Relaxed structures: Sc4IrAg2Zn

Hydrostatic pressure was applied to Sc4IrAg2Zn. The atoms and the lattice relaxed at each pressure.

Sc4IrAg2Zn (R-3m), at 4 GPa, relaxed in r2SCAN:
{"group": "R-3m", "cell": {"a": 4.67, "c": 22.878}, "sites": [["Ag", "6c", 0, 0, 0.2456], ["Ir", "3a", 0, 0, 0], ["Sc", "6c", 0, 0, 0.1202], ["Sc", "6c", 0, 0, 0.3712], ["Zn", "3b", 0, 0, 0.5]]}

Sc4IrAg2Zn (R-3m), at 4 GPa, relaxed in PBEsol:
{"group": "R-3m", "cell": {"a": 4.631, "c": 22.685}, "sites": [["Ag", "6c", 0, 0, 0.2457], ["Ir", "3a", 0, 0, 0], ["Sc", "6c", 0, 0, 0.1204], ["Sc", "6c", 0, 0, 0.3713], ["Zn", "3b", 0, 0, 0.5]]}

Sc4IrAg2Zn (R-3m), at 4 GPa, relaxed in HSE06:
{"group": "R-3m", "cell": {"a": 4.685, "c": 22.961}, "sites": [["Ag", "6c", 0, 0, 0.2465], ["Ir", "3a", 0, 0, 0], ["Sc", "6c", 0, 0, 0.12], ["Sc", "6c", 0, 0, 0.3708], ["Zn", "3b", 0, 0, 0.5]]}

Sc4IrAg2Zn (R-3m), at 8 GPa, relaxed in r2SCAN:
{"group": "R-3m", "cell": {"a": 4.621, "c": 22.648}, "sites": [["Ag", "6c", 0, 0, 0.246], ["Ir", "3a", 0, 0, 0], ["Sc", "6c", 0, 0, 0.1208], ["Sc", "6c", 0, 0, 0.3716], ["Zn", "3b", 0, 0, 0.5]]}

Sc4IrAg2Zn (R-3m), at 8 GPa, relaxed in PBEsol:
{"group": "R-3m", "cell": {"a": 4.583, "c": 22.459}, "sites": [["Ag", "6c", 0, 0, 0.2461], ["Ir", "3a", 0, 0, 0], ["Sc", "6c", 0, 0, 0.1209], ["Sc", "6c", 0, 0, 0.3717], ["Zn", "3b", 0, 0, 0.5]]}

Sc4IrAg2Zn (R-3m), at 8 GPa, relaxed in HSE06:
{"group": "R-3m", "cell": {"a": 4.634, "c": 22.726}, "sites": [["Ag", "6c", 0, 0, 0.2468], ["Ir", "3a", 0, 0, 0], ["Sc", "6c", 0, 0, 0.1207], ["Sc", "6c", 0, 0, 0.3713], ["Zn", "3b", 0, 0, 0.5]]}

Sc4IrAg2Zn (R-3m), at 12 GPa, relaxed in r2SCAN:
{"group": "R-3m", "cell": {"a": 4.578, "c": 22.445}, "sites": [["Ag", "6c", 0, 0, 0.2463], ["Ir", "3a", 0, 0, 0], ["Sc", "6c", 0, 0, 0.1213], ["Sc", "6c", 0, 0, 0.372], ["Zn", "3b", 0, 0, 0.5]]}

Sc4IrAg2Zn (R-3m), at 12 GPa, relaxed in PBEsol:
{"group": "R-3m", "cell": {"a": 4.542, "c": 22.259}, "sites": [["Ag", "6c", 0, 0, 0.2464], ["Ir", "3a", 0, 0, 0], ["Sc", "6c", 0, 0, 0.1214], ["Sc", "6c", 0, 0, 0.3721], ["Zn", "3b", 0, 0, 0.5]]}

Sc4IrAg2Zn (R-3m), at 12 GPa, relaxed in HSE06:
{"group": "R-3m", "cell": {"a": 4.589, "c": 22.52}, "sites": [["Ag", "6c", 0, 0, 0.2472], ["Ir", "3a", 0, 0, 0], ["Sc", "6c", 0, 0, 0.1212], ["Sc", "6c", 0, 0, 0.3717], ["Zn", "3b", 0, 0, 0.5]]}
